Relaxed structures: ZrTi3O8

In ZrTi3O8, a fraction x of the Ti atoms was replaced by Hf. Every composition used one cell of 12 atoms with 3 of these sites, and the atoms and the lattice relaxed.

ZrHf2TiO8 (C222), relaxed in PBE (VASP):
{"group": "C222", "cell": {"a": 5.597, "b": 10.439, "c": 5.605}, "sites": [["Hf", "4k", 0.25, 0.25, 0.2451], ["O", "4g", 0, 0.197, 0], ["O", "4h", 0, 0.2972, 0.5], ["O", "8l", 0.2429, 0.0443, 0.2406], ["Ti", "2a", 0, 0, 0], ["Zr", "2c", 0, 0.5, 0.5]]}
